Relaxed structures: ScSnSbS4

In a sheet of ScSnSbS4, every Sc atom was replaced by Ga, Y or Bi. Each began in the structure of ScSnSbS4, and the atoms and the in-plane lattice relaxed within its symmetry.

A sheet of ScSnSbS4, relaxed in r2SCAN (VASP):
7
Lattice="3.887 0 0 -1.9435 3.3662 0 0 0 22.5802" pbc="T T F"
S 0 0 6.514
Sc 1.943 1.122 7.632
S 0 2.244 9.301
Sn 0 0 11.128
S 1.943 1.122 12.87
Sb 0 2.244 14.717
S 0 0 16.121

A sheet of GaSnSbS4, unstable to distortion according to a learned potential, relaxed in r2SCAN (VASP):
7
Lattice="3.8045 0 0 -1.9023 3.2948 0 0 0 22.4003" pbc="T T F"
S 0 0 6.495
Ga 1.902 1.098 7.517
S 0 2.197 9.181
Sn 0 0 10.931
S 1.902 1.098 12.714
Sb 0 2.197 14.576
S 0 0 16.028

A sheet of GaSnSbS4, unstable to distortion according to a learned potential, relaxed in PBEsol (VASP):
7
Lattice="3.7744 0 0 -1.8872 3.2687 0 0 0 22.4003" pbc="T T F"
S 0 0 6.518
Ga 1.887 1.09 7.554
S 0 2.179 9.19
Sn 0 0 10.93
S 1.887 1.09 12.705
Sb 0 2.179 14.542
S 0 0 16.004

A sheet of YSnSbS4, relaxed in r2SCAN (VASP):
7
Lattice="4.0019 0 0 -2.001 3.4658 0 0 0 22.7258" pbc="T T F"
S 0 0 6.431
Y 2.001 1.155 7.656
S 0 2.311 9.45
Sn 0 0 11.244
S 2.001 1.155 12.934
Sb 0 2.311 14.745
S 0 0 16.089

A sheet of YSnSbS4, relaxed in PBEsol (VASP):
7
Lattice="3.9559 0 0 -1.9779 3.4259 0 0 0 22.7258" pbc="T T F"
S 0 0 6.458
Y 1.978 1.142 7.695
S 0 2.284 9.458
Sn 0 0 11.242
S 1.978 1.142 12.922
Sb 0 2.284 14.708
S 0 0 16.066

A sheet of BiSnSbS4, relaxed in r2SCAN (VASP):
7
Lattice="3.9982 0 0 -1.9991 3.4625 0 0 0 22.877" pbc="T T F"
S 0 0 6.269
Bi 1.999 1.154 7.707
S 0 2.308 9.614
Sn 0 0 11.343
S 1.999 1.154 13.056
Sb 0 2.308 14.861
S 0 0 16.213

A sheet of YSnSbS4, held on the lattice of ScSnSbS4, relaxed in r2SCAN (VASP):
7
Lattice="3.8865 0 0 -1.9433 3.3658 0 0 0 22.5802" pbc="T T F"
S 0 0 6.24
Y 1.943 1.122 7.539
S 0 2.244 9.367
Sn 0 0 11.199
S 1.943 1.122 12.946
Sb 0 2.244 14.794
S 0 0 16.198

A sheet of YSnSbS4, held on the lattice of ScSnSbS4, relaxed in PBEsol (VASP):
7
Lattice="3.8443 0 0 -1.9221 3.3293 0 0 0 22.5802" pbc="T T F"
S 0 0 6.264
Y 1.922 1.11 7.574
S 0 2.22 9.374
Sn 0 0 11.196
S 1.922 1.11 12.936
Sb 0 2.22 14.761
S 0 0 16.178
